Relaxed structures: AgCu4As3S4

Hydrostatic pressure was applied to AgCu4As3S4. The atoms and the lattice relaxed at each pressure.

AgCu4As3S4 (Pm), at 2 GPa, relaxed in PBE (VASP):
{"group": "Pm", "cell": {"a": 5.36, "b": 3.846, "c": 11.384, "beta": 95.89}, "sites": [["Ag", "1b", 0.1424, 0.5, 0.4946], ["As", "1a", 0.6459, 0, 0.9856], ["As", "1a", 0.8454, 0, 0.5041], ["As", "1b", 0.3429, 0.5, 0.0128], ["Cu", "1a", 0.5978, 0, 0.3175], ["Cu", "1a", 0.8957, 0, 0.8213], ["Cu", "1b", 0.0938, 0.5, 0.1776], ["Cu", "1b", 0.4339, 0.5, 0.7033], ["S", "1a", 0.6087, 0, 0.6577], ["S", "1a", 0.8614, 0, 0.1686], ["S", "1b", 0.136, 0.5, 0.8269], ["S", "1b", 0.396, 0.5, 0.33]]}

AgCu4As3S4 (Pm), at 4 GPa, relaxed in PBE (VASP):
{"group": "Pm", "cell": {"a": 5.176, "b": 3.783, "c": 11.426, "beta": 97.14}, "sites": [["Ag", "1b", 0.1794, 0.5, 0.5204], ["As", "1a", 0.6353, 0, 0.9813], ["As", "1a", 0.8595, 0, 0.4969], ["As", "1b", 0.3275, 0.5, 0.0109], ["Cu", "1a", 0.5946, 0, 0.3116], ["Cu", "1a", 0.8635, 0, 0.8115], ["Cu", "1b", 0.0975, 0.5, 0.1785], ["Cu", "1b", 0.4833, 0.5, 0.7272], ["S", "1a", 0.5847, 0, 0.6367], ["S", "1a", 0.8556, 0, 0.1661], ["S", "1b", 0.1283, 0.5, 0.8213], ["S", "1b", 0.3907, 0.5, 0.3376]]}

AgCu4As3S4 (Pm), at 8 GPa, relaxed in PBE (VASP):
{"group": "Pm", "cell": {"a": 5.05, "b": 3.717, "c": 11.269, "beta": 97.23}, "sites": [["Ag", "1b", 0.1827, 0.5, 0.5367], ["As", "1a", 0.6342, 0, 0.9776], ["As", "1a", 0.858, 0, 0.4901], ["As", "1b", 0.3228, 0.5, 0.01], ["Cu", "1a", 0.58, 0, 0.3057], ["Cu", "1a", 0.8667, 0, 0.8074], ["Cu", "1b", 0.1004, 0.5, 0.1802], ["Cu", "1b", 0.5166, 0.5, 0.7364], ["S", "1a", 0.5751, 0, 0.6294], ["S", "1a", 0.8513, 0, 0.1653], ["S", "1b", 0.132, 0.5, 0.8158], ["S", "1b", 0.3803, 0.5, 0.3454]]}
